Relaxed structures: Ir3Co11

The amount of Au in Ir3Co11 was varied, by putting it in place of one Ir atom (site 1 of 2) in cells of 56 and 28 atoms. In each cell the atoms and the lattice relaxed.

Ir3Co11 (P-6m2), spin-polarized, relaxed in r2SCAN:
{"group": "P-6m2", "cell": {"a": 2.591, "c": 28.382}, "sites": [["Co", "1d", "1/3", "2/3", 0.5], ["Co", "2g", 0, 0, 0.2934], ["Co", "2g", 0, 0, 0.4312], ["Co", "2h", "1/3", "2/3", 0.0753], ["Co", "2h", "1/3", "2/3", 0.2258], ["Co", "2h", "1/3", "2/3", 0.3632], ["Ir", "1a", 0, 0, 0], ["Ir", "2g", 0, 0, 0.1499]]}

Au substituting for Ir (site 1 of 2) in Ir3Co11 (P-6m2), 8.33% Au, spin-polarized, relaxed in PBEsol:
{"group": "P3m1", "cell": {"a": 5.144, "c": 28.124}, "sites": [["Au", "1a", 0, 0, 0.8503], ["Co", "1a", 0, 0, 0.2932], ["Co", "1a", 0, 0, 0.4308], ["Co", "1a", 0, 0, 0.5682], ["Co", "1a", 0, 0, 0.7058], ["Co", "1c", "2/3", "1/3", 0.0755], ["Co", "1c", "2/3", "1/3", 0.225], ["Co", "1c", "2/3", "1/3", 0.3622], ["Co", "1c", "2/3", "1/3", 0.4995], ["Co", "1c", "2/3", "1/3", 0.6366], ["Co", "1c", "2/3", "1/3", 0.7754], ["Co", "1c", "2/3", "1/3", 0.9256], ["Co", "3d", 0.0001, 0.5001, 0.2933], ["Co", "3d", 0.1665, 0.333, 0.2251], ["Co", "3d", 0.1666, 0.3332, 0.4995], ["Co", "3d", 0.1667, 0.3334, 0.3622], ["Co", "3d", 0.1667, 0.3335, 0.6369], ["Co", "3d", 0.1669, 0.3339, 0.0755], ["Co", "3d", 0.1691, 0.3381, 0.7734], ["Co", "3d", 0.1702, 0.3403, 0.9272], ["Co", "3d", 0.5, 0.0001, 0.4308], ["Co", "3d", 0.5, 0.0001, 0.5683], ["Co", "3d", 0.5004, 0.0009, 0.706], ["Ir", "1a", 0, 0, 0.0008], ["Ir", "1a", 0, 0, 0.1496], ["Ir", "3d", 0, 0.5, 0.1502], ["Ir", "3d", 0.5001, 0.0001, 0.8507], ["Ir", "3d", 0.5004, 0.0007, 0.0013]]}

Au substituting for Ir (site 1 of 2) in Ir3Co11 (P-6m2), 8.33% Au, spin-polarized, relaxed in r2SCAN:
{"group": "P3m1", "cell": {"a": 5.182, "c": 28.435}, "sites": [["Au", "1a", 0, 0, 0.8497], ["Co", "1a", 0, 0, 0.2936], ["Co", "1a", 0, 0, 0.431], ["Co", "1a", 0, 0, 0.5685], ["Co", "1a", 0, 0, 0.7058], ["Co", "1c", "2/3", "1/3", 0.0761], ["Co", "1c", "2/3", "1/3", 0.2261], ["Co", "1c", "2/3", "1/3", 0.3629], ["Co", "1c", "2/3", "1/3", 0.4994], ["Co", "1c", "2/3", "1/3", 0.6357], ["Co", "1c", "2/3", "1/3", 0.7743], ["Co", "1c", "2/3", "1/3", 0.9254], ["Co", "3d", 0.0001, 0.5, 0.5683], ["Co", "3d", 0.1667, 0.3334, 0.4993], ["Co", "3d", 0.1667, 0.3334, 0.0759], ["Co", "3d", 0.1667, 0.3335, 0.3629], ["Co", "3d", 0.1668, 0.3337, 0.2259], ["Co", "3d", 0.167, 0.3341, 0.636], ["Co", "3d", 0.1682, 0.3364, 0.7728], ["Co", "3d", 0.169, 0.338, 0.9265], ["Co", "3d", 0.5001, 0.0001, 0.4311], ["Co", "3d", 0.5001, 0.0003, 0.2936], ["Co", "3d", 0.5007, 0.0015, 0.7061], ["Ir", "1a", 0, 0, 0.0003], ["Ir", "1a", 0, 0, 0.1509], ["Ir", "3d", 0, 0.5, 0.0011], ["Ir", "3d", 0.0002, 0.5001, 0.1503], ["Ir", "3d", 0.0005, 0.5003, 0.8503]]}

Au substituting for Ir (site 1 of 2) in Ir3Co11 (P-6m2), 16.7% Au, spin-polarized, relaxed in PBEsol:
28
Lattice="2.574 0 0 -1.287 2.2291 0 0 0 56.4055" pbc="T T T"
Co 0 1.486 2.056
Ir 0 0 4.146
Co 0 1.486 6.255
Co 0 0 8.171
Co 0 1.486 10.111
Co 0 0 12.04
Co 0 1.486 13.973
Co 0 0 15.908
Co 0 1.486 17.829
Co 0 0 19.785
Co 0 1.486 21.665
Au 0 0 23.989
Co 0 1.486 26.301
Ir 0 0 28.369
Co 0 1.486 30.453
Ir 0 0 32.551
Co 0 1.486 34.658
Co 0 0 36.574
Co 0 1.486 38.515
Co 0 0 40.444
Co 0 1.486 42.378
Co 0 0 44.311
Co 0 1.486 46.24
Co 0 0 48.18
Co 0 1.486 50.096
Ir 0 0 52.206
Co 0 1.486 54.295
Ir 0 0 56.379

Au substituting for Ir (site 1 of 2) in Ir3Co11 (P-6m2), 16.7% Au, spin-polarized, relaxed in r2SCAN:
28
Lattice="2.5975 0 0 -1.2987 2.2495 0 0 0 57.0462" pbc="T T T"
Co 0 1.5 2.105
Ir 0 0 4.221
Co 0 1.5 6.369
Co 0 0 8.288
Co 0 1.5 10.254
Co 0 0 12.192
Co 0 1.5 14.124
Co 0 0 16.096
Co 0 1.5 18.005
Co 0 0 20.022
Co 0 1.5 21.902
Au 0 0 24.25
Co 0 1.5 26.586
Ir 0 0 28.683
Co 0 1.5 30.816
Ir 0 0 32.931
Co 0 1.5 35.078
Co 0 0 37
Co 0 1.5 38.971
Co 0 0 40.902
Co 0 1.5 42.848
Co 0 0 44.801
Co 0 1.5 46.726
Co 0 0 48.704
Co 0 1.5 50.62
Ir 0 0 52.77
Co 0 1.5 54.885
Ir 0 0 57.018
